Relaxed structures from a DFT study of SiGe (F-43m) with Sn on 6.25% of the Ge sites (1.5×10²¹ cm⁻³); ordered alloy, periodic array of neutral dopants, at the undoped r2SCAN lattice

They can include metastable forms, forms that only their symmetry keeps from distorting, and reference structures, such as a clean host or a free molecule. Many lattices were held, and may come from another functional.

A doped cell (Ge15SnSi16), relaxed in r2SCAN on the undoped crystal's lattice:
{"group": "I-43m", "cell": {"a": 11.094}, "sites": [["Ge", "6b", 0, 0, 0.5], ["Ge", "24g", 0.0002, 0.2521, 0.2521], ["Si", "8c", 0.1318, 0.1318, 0.1318], ["Si", "24g", 0.1239, 0.1239, 0.6249], ["Sn", "2a", 0, 0, 0]]}
